Relaxed structures from a DFT study of Zr on Ga's site in Ga2O3 (C2/m); octahedral Ga site

They can include metastable forms, forms that only their symmetry keeps from distorting, and reference structures, such as a clean host or a free molecule. Many lattices were held, and may come from another functional.

A supercell with the defect (35 Ga, 54 O and 1 Zr atoms, charge +1), relaxed in r2SCAN:
90
Lattice="0 9.1397 0 7.5287 4.5699 -5.651 -10.8849 0 -5.6579" pbc="T T T"
O -3.674 6.113 -9.929
O -3.651 9.139 -9.924
O -3.674 12.166 -9.929
Ga -2.74 4.57 -9.64
Ga -2.652 7.62 -9.643
Ga -2.652 10.659 -9.643
O -5.923 4.571 -9.104
O -5.941 7.619 -9.103
O 0.231 9.141 -9.096
O -5.94 10.662 -9.103
O 0.214 6.194 -9.022
O 0.214 12.088 -9.021
O -2.16 4.57 -7.887
O -2.185 7.616 -7.866
O -2.185 10.663 -7.866
Ga -5.442 4.571 -7.335
Ga -5.43 7.607 -7.347
Ga 0.694 9.14 -7.316
Ga -5.429 10.675 -7.347
Ga 0.713 6.128 -7.228
Ga 0.713 12.153 -7.228
O 1.69 4.571 -7.108
O -4.443 3.054 -7.034
O -4.443 6.088 -7.034
O 1.71 7.637 -7.01
O -4.463 9.141 -7.007
O 1.711 10.644 -7.01
Ga -8.709 1.544 -6.737
Ga -2.531 3.05 -6.712
Ga -8.695 4.57 -6.712
Ga 3.609 4.57 -6.691
Ga -2.531 6.09 -6.712
Ga -8.709 7.597 -6.737
Ga 3.614 7.629 -6.687
Ga -2.533 9.14 -6.71
Ga 3.615 10.65 -6.687
O -6.784 1.559 -6.036
O -0.65 3.05 -5.989
O -6.78 4.57 -6.018
O 5.491 4.57 -5.998
O -0.649 6.089 -5.989
O -6.784 7.582 -6.035
O 5.488 7.621 -5.996
O -0.64 9.14 -6.012
O 5.488 10.658 -5.996
O -8.835 3.041 -5.3
O -2.71 4.57 -5.308
O -8.835 6.099 -5.3
O 3.418 6.086 -5.3
O -2.683 7.609 -5.315
O -8.914 9.14 -5.303
O 3.436 9.14 -5.289
O -2.683 10.67 -5.315
O 3.418 12.195 -5.3
Ga -6.938 3.101 -4.63
Ga -0.834 4.571 -4.585
Ga -6.938 6.041 -4.63
Ga 5.304 6.098 -4.607
Ga -0.806 7.621 -4.6
Ga 5.324 9.14 -4.6
Ga -0.806 10.659 -4.6
Ga 5.304 12.183 -4.607
Zr -6.934 9.14 -4.51
O -5.03 3.031 -4.271
O 1.088 4.569 -4.304
O -5.029 6.107 -4.271
O 1.098 7.617 -4.264
O 1.098 10.661 -4.265
O -4.916 9.139 -4.245
Ga -3.945 1.562 -3.963
Ga 2.087 3.052 -3.987
Ga -4.04 4.569 -3.988
Ga 2.088 6.088 -3.987
Ga -3.944 7.577 -3.963
Ga 2.102 9.14 -3.982
O -1.193 3.042 -3.441
O -1.194 6.099 -3.441
O -1.192 9.14 -3.447
O -3.549 1.531 -2.184
O 2.557 3.058 -2.212
O -3.56 4.569 -2.213
O 2.557 6.081 -2.212
O -3.548 7.608 -2.184
O 2.556 9.14 -2.192
Ga -0.72 3.05 -1.665
Ga -0.72 6.091 -1.665
Ga -0.715 9.141 -1.669
O 0.278 1.528 -1.383
O 0.285 4.571 -1.38
O 0.278 7.614 -1.383

A supercell with the defect (63 Ga, 96 O and 1 Zr atoms, charge +1), relaxed in r2SCAN:
160
Lattice="0 -12.1863 0 10.8849 0 5.6579 -2.7817 -6.0931 11.3065" pbc="T T T"
O -0.313 -10.642 1.374
O -0.288 -7.615 1.378
O -0.288 -4.571 1.378
O -0.313 -1.544 1.374
Ga 0.616 -12.186 1.674
Ga 0.706 -9.134 1.67
Ga 0.707 -6.093 1.669
Ga 0.706 -3.051 1.669
O 3.579 -7.597 2.214
O 3.579 -4.59 2.214
O 3.578 -10.558 2.286
O 3.578 -1.629 2.286
O 1.195 -12.186 3.426
O 1.178 -9.143 3.446
O 1.182 -6.092 3.445
O 1.178 -3.041 3.445
Ga 4.047 -7.605 3.992
Ga 4.047 -4.582 3.992
Ga 4.064 -10.624 4.083
Ga 4.063 -1.563 4.083
O 5.038 -12.187 4.205
O 5.061 -9.113 4.299
O 5.052 -6.093 4.282
O 5.061 -3.073 4.299
Ga 0.812 -13.707 4.603
Ga 6.962 -12.186 4.623
Ga 0.812 -10.664 4.603
Ga 6.968 -9.122 4.626
Ga 0.82 -7.617 4.602
Ga 6.964 -6.093 4.613
Ga 0.82 -4.568 4.602
Ga 6.968 -3.064 4.626
O 2.698 -13.708 5.322
O 8.845 -12.186 5.307
O 2.698 -10.664 5.322
O 8.845 -9.134 5.308
O 2.709 -7.619 5.297
O 8.849 -6.093 5.306
O 2.709 -4.566 5.297
O 8.845 -3.052 5.308
O 0.646 -12.186 6.004
O 6.773 -10.668 6.013
O 0.65 -9.142 6.007
O 6.791 -7.612 6.016
O 0.655 -6.093 6.008
O 6.791 -4.575 6.016
O 0.65 -3.044 6.007
O 6.773 -1.518 6.013
Ga 2.523 -12.186 6.726
Ga 8.662 -10.656 6.708
Ga 2.53 -9.137 6.711
Ga 8.684 -7.613 6.712
Ga 2.542 -6.093 6.689
Ga 8.684 -4.574 6.712
Ga 2.53 -3.049 6.711
Ga 8.662 -1.53 6.708
O -1.689 -13.71 7.027
O 4.448 -12.186 7.007
O -1.689 -10.664 7.027
O 4.445 -9.142 7.037
O -1.674 -7.613 7.041
O 4.447 -6.093 7.039
O -1.674 -4.574 7.041
O 4.445 -3.044 7.038
Ga -0.688 -15.228 7.311
Ga 5.443 -13.708 7.333
Ga -0.695 -12.187 7.314
Ga 5.443 -10.664 7.333
Ga -0.689 -9.146 7.311
Ga 5.448 -7.617 7.317
Ga -0.671 -6.093 7.324
Ga 5.448 -4.569 7.317
O 2.174 -13.712 7.873
O 8.326 -12.186 7.863
O 2.174 -10.661 7.873
O 8.311 -9.135 7.867
O 2.174 -7.612 7.859
O 8.328 -6.093 7.869
O 2.174 -4.575 7.859
O 8.311 -3.051 7.867
O -0.223 -15.222 9.092
O 5.924 -13.704 9.103
O -0.218 -12.187 9.092
O 5.924 -10.668 9.102
O -0.223 -9.151 9.092
O 5.912 -7.616 9.096
O -0.222 -6.093 9.116
O 5.912 -4.57 9.096
Ga 2.665 -13.708 9.642
Ga 8.782 -12.186 9.645
Ga 2.665 -10.664 9.641
Ga 8.8 -9.141 9.638
Ga 2.675 -7.626 9.619
Ga 8.807 -6.093 9.642
Ga 2.675 -4.56 9.619
Ga 8.8 -3.044 9.638
O 3.659 -15.228 9.938
O 9.793 -13.703 9.923
O 3.658 -12.186 9.926
O 9.794 -10.669 9.923
O 3.659 -9.144 9.938
O 9.797 -7.619 9.934
O 9.796 -4.566 9.934
O 3.641 -6.093 9.96
Ga -0.605 -16.733 10.229
Ga -0.585 -13.701 10.249
Ga -0.585 -10.672 10.249
Ga -0.604 -7.641 10.229
Ga 5.579 -15.229 10.256
Ga 5.568 -12.186 10.27
Ga 5.579 -9.143 10.255
Ga 5.575 -6.093 10.251
O 1.321 -16.723 10.929
O 1.321 -13.701 10.949
O 1.321 -10.672 10.949
O 1.321 -7.65 10.929
O 7.467 -6.093 10.948
O 7.467 -15.229 10.951
O 7.454 -12.186 10.957
O 7.467 -9.143 10.951
O 5.423 -7.624 11.649
O 5.423 -4.562 11.649
O -0.729 -15.241 11.666
O 5.397 -13.711 11.664
O -0.74 -12.186 11.657
O 5.397 -10.662 11.664
O -0.729 -9.132 11.666
O -0.809 -6.093 11.665
Ga 1.166 -15.16 12.337
Ga 1.166 -9.214 12.337
Ga 7.311 -7.616 12.345
Ga 7.311 -4.571 12.345
Ga 7.286 -13.71 12.358
Ga 1.152 -12.187 12.352
Ga 7.286 -10.664 12.358
Zr 1.17 -6.093 12.456
O 3.075 -15.244 12.698
O 3.065 -12.186 12.681
O 3.075 -9.129 12.698
O 3.191 -6.094 12.72
Ga 4.16 -16.715 13
Ga 4.067 -13.704 12.98
Ga 4.068 -10.669 12.98
Ga 4.16 -7.659 13
O 6.919 -15.24 13.511
O 6.928 -12.187 13.517
O 6.919 -9.134 13.511
O 6.919 -6.094 13.507
O 4.547 -16.747 14.782
O 4.54 -13.706 14.755
O 4.54 -10.666 14.755
O 4.547 -7.626 14.782
Ga 7.385 -15.228 15.29
Ga 7.396 -12.187 15.295
Ga 7.385 -9.145 15.29
Ga 7.386 -6.093 15.288
O 8.381 -16.753 15.578
O 8.392 -13.712 15.584
O 8.392 -10.661 15.584
O 8.381 -7.62 15.578

A supercell with the defect (35 Ga, 54 O and 1 Zr atoms, charge +1), relaxed in HSE06:
90
Lattice="0 9.1259 0 7.529 4.563 -5.6313 -10.8985 0 -5.6559" pbc="T T T"
O -3.68 6.103 -9.916
O -3.657 9.126 -9.911
O -3.68 12.149 -9.916
Ga -2.754 4.563 -9.622
Ga -2.668 7.608 -9.629
Ga -2.668 10.644 -9.629
O -5.911 4.563 -9.084
O -5.928 7.608 -9.086
O 0.244 9.126 -9.069
O -5.928 10.645 -9.086
O 0.228 6.172 -9.004
O 0.228 12.08 -9.004
O -2.188 4.563 -7.873
O -2.211 7.605 -7.855
O -2.212 10.647 -7.855
Ga -5.442 4.564 -7.318
Ga -5.427 7.595 -7.335
Ga 0.7 9.126 -7.292
Ga -5.426 10.658 -7.335
Ga 0.715 6.115 -7.213
Ga 0.716 12.138 -7.213
O 1.685 4.564 -7.072
O -4.452 3.049 -7.019
O -4.452 6.078 -7.019
O 1.704 7.622 -6.99
O -4.472 9.126 -6.992
O 1.704 10.631 -6.989
Ga -8.725 1.543 -6.739
Ga -2.537 3.045 -6.7
Ga -8.707 4.563 -6.709
Ga 3.608 4.563 -6.676
Ga -2.537 6.081 -6.7
Ga -8.725 7.583 -6.738
Ga 3.611 7.616 -6.673
Ga -2.537 9.126 -6.7
Ga 3.612 10.635 -6.673
O -6.793 1.553 -6.041
O -0.654 3.044 -5.987
O -6.79 4.563 -6.017
O 5.49 4.563 -5.99
O -0.654 6.081 -5.987
O -6.793 7.573 -6.04
O 5.486 7.61 -5.989
O -0.645 9.126 -6.008
O 5.486 10.642 -5.989
O -8.841 3.035 -5.289
O -2.712 4.563 -5.289
O -8.842 6.091 -5.289
O 3.423 6.076 -5.275
O -2.686 7.597 -5.294
O -8.922 9.126 -5.292
O 3.437 9.126 -5.267
O -2.686 10.653 -5.294
O 3.423 12.176 -5.275
Ga -6.945 3.096 -4.621
Ga -0.834 4.563 -4.573
Ga -6.945 6.03 -4.621
Ga 5.309 6.088 -4.589
Ga -0.807 7.608 -4.588
Ga 5.328 9.126 -4.585
Ga -0.807 10.644 -4.588
Ga 5.309 12.165 -4.589
Zr -6.944 9.126 -4.532
O -5.034 3.028 -4.272
O 1.09 4.562 -4.293
O -5.034 6.097 -4.272
O 1.1 7.605 -4.259
O 1.1 10.646 -4.259
O -4.929 9.125 -4.243
Ga -3.963 1.557 -3.963
Ga 2.081 3.047 -3.983
Ga -4.052 4.562 -3.988
Ga 2.081 6.078 -3.983
Ga -3.962 7.568 -3.963
Ga 2.094 9.126 -3.978
O -1.173 3.038 -3.431
O -1.173 6.088 -3.431
O -1.171 9.126 -3.436
O -3.571 1.528 -2.189
O 2.54 3.054 -2.21
O -3.584 4.562 -2.217
O 2.54 6.071 -2.21
O -3.571 7.597 -2.189
O 2.537 9.126 -2.19
Ga -0.712 3.046 -1.659
Ga -0.712 6.081 -1.659
Ga -0.707 9.126 -1.662
O 0.277 1.526 -1.376
O 0.285 4.563 -1.371
O 0.277 7.601 -1.376

A supercell with the defect (35 Ga, 54 O and 1 Zr atoms, charge +1), relaxed in PBEsol:
90
Lattice="0 9.148 0 7.5225 4.574 -5.6366 -10.8866 0 -5.6577" pbc="T T T"
O -3.677 6.118 -9.917
O -3.653 9.147 -9.913
O -3.676 12.177 -9.917
Ga -2.746 4.574 -9.627
Ga -2.659 7.626 -9.63
Ga -2.659 10.669 -9.631
O -5.932 4.575 -9.094
O -5.951 7.626 -9.093
O 0.22 9.149 -9.082
O -5.95 10.672 -9.093
O 0.204 6.197 -9.008
O 0.204 12.1 -9.007
O -2.156 4.573 -7.878
O -2.18 7.622 -7.857
O -2.179 10.672 -7.857
Ga -5.438 4.575 -7.33
Ga -5.429 7.615 -7.34
Ga 0.694 9.149 -7.306
Ga -5.429 10.682 -7.34
Ga 0.712 6.133 -7.216
Ga 0.713 12.164 -7.215
O 1.687 4.575 -7.104
O -4.446 3.056 -7.028
O -4.446 6.094 -7.028
O 1.706 7.643 -7.001
O -4.463 9.149 -7.004
O 1.707 10.654 -7.001
Ga -8.708 1.543 -6.737
Ga -2.533 3.052 -6.708
Ga -8.695 4.573 -6.714
Ga 3.606 4.573 -6.683
Ga -2.533 6.095 -6.707
Ga -8.708 7.604 -6.737
Ga 3.612 7.635 -6.679
Ga -2.533 9.148 -6.707
Ga 3.612 10.66 -6.68
O -6.783 1.551 -6.03
O -0.652 3.052 -5.979
O -6.779 4.574 -6.016
O 5.489 4.574 -5.985
O -0.651 6.094 -5.979
O -6.783 7.597 -6.029
O 5.485 7.628 -5.983
O -0.641 9.148 -6.004
O 5.486 10.668 -5.983
O -8.834 3.042 -5.3
O -2.712 4.574 -5.304
O -8.834 6.106 -5.3
O 3.415 6.091 -5.291
O -2.685 7.616 -5.31
O -8.913 9.149 -5.302
O 3.433 9.148 -5.28
O -2.685 10.679 -5.31
O 3.415 12.206 -5.291
Ga -6.937 3.102 -4.626
Ga -0.836 4.575 -4.573
Ga -6.937 6.047 -4.626
Ga 5.302 6.103 -4.593
Ga -0.807 7.628 -4.59
Ga 5.322 9.149 -4.585
Ga -0.807 10.669 -4.59
Ga 5.302 12.194 -4.592
Zr -6.939 9.148 -4.503
O -5.029 3.034 -4.268
O 1.088 4.573 -4.299
O -5.029 6.112 -4.268
O 1.098 7.624 -4.257
O 1.098 10.671 -4.257
O -4.922 9.147 -4.248
Ga -3.951 1.561 -3.962
Ga 2.083 3.054 -3.98
Ga -4.044 4.573 -3.985
Ga 2.083 6.093 -3.98
Ga -3.95 7.585 -3.963
Ga 2.098 9.147 -3.975
O -1.201 3.045 -3.436
O -1.201 6.105 -3.436
O -1.199 9.149 -3.442
O -3.541 1.531 -2.187
O 2.565 3.06 -2.208
O -3.551 4.573 -2.215
O 2.565 6.087 -2.208
O -3.54 7.615 -2.187
O 2.564 9.147 -2.189
Ga -0.714 3.053 -1.664
Ga -0.714 6.097 -1.664
Ga -0.709 9.149 -1.668
O 0.28 1.529 -1.382
O 0.287 4.575 -1.38
O 0.28 7.62 -1.382
